Magnetic moments of GdPtPdAs2 (P4/nmm)

The starting structure is that of EuPt2As2 (P4/nmm), with Eu replaced by Gd, and the Pt on one of its sites replaced by Pd.

Method
VASP relaxed the atoms and the lattice in PBE+U, with PBE PAW potentials (As, Pd, Gd, Pt), a 520 eV cutoff, Gaussian smearing of 0.1 eV, U = 6 eV on Gd f and 4×4×3 k-points along the computed cell's own vectors. The spins are collinear and spin–orbit coupling is left out, so no moment has an orbital part. An atom's moment is the part within a sphere round it, so the atoms' moments needn't add up to the cell's. In a test, a search of spin orders like the one below ended with antiparallel spins for three in four known antiferromagnets, and with parallel ones for seven in eight ferromagnets.

Computing times, on virtual CPUs of a shared Intel Xeon server
Method | k-points | Work | Runs | Total CPU time
PBE+U (VASP) | 4×4×3 | 1 cell of 20 atoms, relaxed | 9 | 13 h
A total includes any relaxation, mostly from another method's geometry, and further runs for band edges, spin states, other properties or references, whose cells and meshes can differ.

A machine-learned potential finds that the relaxed structure, once disturbed, distorts and gains about 17 meV per atom or more. The PBE+U formation energy is against the pure elements, each relaxed by the same method, and has no fitted corrections. In a test on known compounds, such values lay typically 0.05 eV per atom from measured enthalpies, and over 0.18 in one case of ten. It doesn't show whether the crystal is stable against other compounds.

Structure
The crystal is tetragonal (P4/nmm). Its 20-atom cell in fractional coordinates:
a, b, c = 6.288, 6.288, 9.846 Å; α, β, γ = 90°, 90°, 90°
As 0.5 0 0.5
As 0 0 0.5
As 0.75 0.25 0.1301
As 0.75 0.75 0.8699
As 0 0.5 0.5
As 0.5 0.5 0.5
As 0.25 0.75 0.1301
As 0.25 0.25 0.8699
Pd 0.75 0.25 0.3758
Pd 0.75 0.75 0.6242
Pd 0.25 0.75 0.3758
Pd 0.25 0.25 0.6242
Gd 0.75 0.25 0.7521
Gd 0.75 0.75 0.2479
Gd 0.25 0.75 0.7521
Gd 0.25 0.25 0.2479
Pt 0.5 0 0
Pt 0 0 0
Pt 0 0.5 0
Pt 0.5 0.5 0

Spin moments in μB, in the same order of atoms:
PBE+U: 0.00 0.00 0.00 0.00 0.00 0.00 0.00 0.00 −0.01 −0.01 0.01 0.01 6.91 6.91 −6.91 −6.91 0.00 0.00 0.00 0.00

Results
Net spin moment of the 20-atom cell: PBE+U gives 0.00 μB
Formation energy: PBE+U gives −0.762 eV/atom
Volume: PBE+U gives 19.47 Å³ per atom

In PBE+U the state given has antiparallel spins that cancel, and no gap or one of under 0.1 eV. Its spins started with sizes of 7 μB on Gd. The cell was doubled to hold this order. The crystal was first relaxed from a start with parallel spins, and two other patterns of signs were then tried at that geometry. The lower lay 2 meV per atom of Gd below the first state, so it was relaxed in its turn and is the one given. The first had parallel spins, with a net moment of 28.37 μB for this cell. So small a difference leaves the true order open. The relaxation kept the symmetry of the atoms and their starting spins. Any distortions of under 0.02 Å were then averaged out.